Relaxed structures: BaCdSbF

Films of BaCdSbF with (100) faces were cut to different thicknesses. Each has the bulk's composition, and bare surfaces. The in-plane lattice was held at the bulk's, and all atoms relaxed.

The (100) surface of BaCdSbF (P4/nmm), 4.6 Å film, relaxed in r2SCAN (VASP):
8
Lattice="4.6176 0 0 0 9.7785 0 0 0 15.2811" pbc="T T F"
Sb 0 1.482 6.074
Cd 2.309 9.752 6.627
F 2.309 5.377 6.735
Ba 0 6.481 7.114
Ba 2.309 3.298 8.168
F 0 4.401 8.546
Cd 0 0.026 8.654
Sb 2.309 8.296 9.207

The (100) surface of BaCdSbF (P4/nmm), 4.6 Å film, relaxed in PBEsol (VASP):
8
Lattice="4.5627 0 0 0 9.5833 0 0 0 15.2811" pbc="T T F"
Sb 0 1.457 6.054
Cd 2.281 9.534 6.641
F 2.281 5.277 6.737
Ba 0 6.368 7.123
Ba 2.281 3.216 8.158
F 0 4.306 8.544
Cd 0 0.049 8.64
Sb 2.281 8.127 9.227

The (100) surface of BaCdSbF (P4/nmm), 6.8 Å film, relaxed in r2SCAN (VASP):
12
Lattice="4.6176 0 0 0 9.7785 0 0 0 17.5623" pbc="T T F"
Sb 0 1.665 6.2
Cd 2.309 0.206 6.647
F 2.309 5.066 6.696
Ba 0 6.123 6.668
Cd 0 0.215 8.781
Ba 2.309 3.344 8.781
F 0 4.732 8.781
Sb 2.309 7.938 8.781
Cd 2.309 0.206 10.915
F 2.309 5.066 10.866
Ba 0 6.123 10.894
Sb 0 1.665 11.363

The (100) surface of BaCdSbF (P4/nmm), 6.8 Å film, relaxed in PBEsol (VASP):
12
Lattice="4.5627 0 0 0 9.5833 0 0 0 17.5623" pbc="T T F"
Sb 0 1.651 6.212
Cd 2.281 0.186 6.67
F 2.281 4.966 6.696
Ba 0 6.015 6.686
Cd 0 0.216 8.781
Ba 2.281 3.265 8.781
F 0 4.637 8.781
Sb 2.281 7.751 8.781
Cd 2.281 0.186 10.892
F 2.281 4.966 10.866
Ba 0 6.015 10.876
Sb 0 1.651 11.35

The (100) surface of BaCdSbF (P4/nmm), 9.1 Å film, relaxed in r2SCAN (VASP):
16
Lattice="4.6176 0 0 0 9.7785 0 0 0 19.8434" pbc="T T F"
Sb 0 1.83 6.315
Cd 2.309 0.316 6.58
F 2.309 5.059 6.687
Ba 0 6.072 6.678
Sb 2.309 8.01 8.641
Cd 0 0.128 8.729
Ba 2.309 3.416 8.789
F 0 4.832 8.856
F 2.309 4.947 10.988
Ba 0 6.363 11.054
Cd 2.309 9.65 11.115
Sb 0 1.769 11.203
Ba 2.309 3.707 13.166
F 0 4.72 13.156
Cd 0 9.462 13.264
Sb 2.309 7.949 13.528

The (100) surface of BaCdSbF (P4/nmm), 9.1 Å film, relaxed in PBEsol (VASP):
16
Lattice="4.5627 0 0 0 9.5833 0 0 0 19.8434" pbc="T T F"
Sb 0 1.789 6.344
Cd 2.281 0.27 6.627
F 2.281 4.967 6.689
Ba 0 5.982 6.707
Sb 2.281 7.805 8.681
Cd 0 0.117 8.752
Ba 2.281 3.34 8.789
F 0 4.741 8.854
F 2.281 4.842 10.989
Ba 0 6.243 11.054
Cd 2.281 9.466 11.091
Sb 0 1.778 11.163
Ba 2.281 3.602 13.137
F 0 4.616 13.154
Cd 0 9.314 13.217
Sb 2.281 7.795 13.5
